Monoclinic Be2Zn3Se3TeS from first principles

Be2Zn3Se3TeS was modelled from Mg2Zn3Se3Te2 (Cm; itself made from ZnSe by substitution) by replacing 50% of the Te by S in an ordered pattern, then replacing Mg by Be.

How was it computed?
Structure relaxed by HSE06 in a DFT program. Relaxed separately: r2SCAN and the machine-learned potential PET-OMat-S.

Computing times, on virtual CPUs of a shared AMD EPYC server
Method | k-points | One run
HSE06 | 7×7×7 | 77 s on 12 CPUs
r2SCAN | 7×7×7 | 3 min on 1 CPU
PET-OMat-S | n/a | under 1 s on 1 CPU
One run is the wall time to compute the 10-atom cell from scratch, at fixed geometry with those k-points, plus any analysis of its bands, orbitals and charges, which differs between methods.

Spin-orbit coupling is left out of the properties listed below, though the crystal holds Te. The formation energy's elemental references include the S8 molecule.

Where are the atoms?
The crystal is monoclinic (Cm). Its primitive cell in POSCAR format:
Be2Zn3Se3TeS
1.0
0 -3.903 0
-6.4301 1.9515 -0.0353
-1.7988 1.9515 -8.3588
Be Zn Se S Te
2 3 3 1 1
Direct
0.7772 0.3841 0.1703
0.2021 0.5987 0.8055
0.0034 0.9938 0.013
0.6093 0.8177 0.401
0.4065 0.2033 0.6098
0.2044 0.8368 0.5721
0.0165 0.2699 0.7632
0.7893 0.637 0.9416
0.6076 0.0635 0.1516
0.3836 0.4452 0.322

What does the calculation predict?
Property | Method and value
Band gap (eV) | HSE06 gives 2.98, r2SCAN gives 2.54
Formation energy (eV/atom) | HSE06 gives −0.829, r2SCAN gives −0.820, PET-OMat-S gives −0.688
Volume per atom (Å³) | HSE06 gives 20.95, r2SCAN gives 20.81, PET-OMat-S gives 21.33
Bulk modulus (GPa) | PET-OMat-S gives 61
Harmonic-mean electron mass (m_e) | r2SCAN gives 0.192

In HSE06 the gap is direct.

What is known of its stability?
At 0 K, PBEsol in a DFT program finds no imaginary vibration at the zone centre.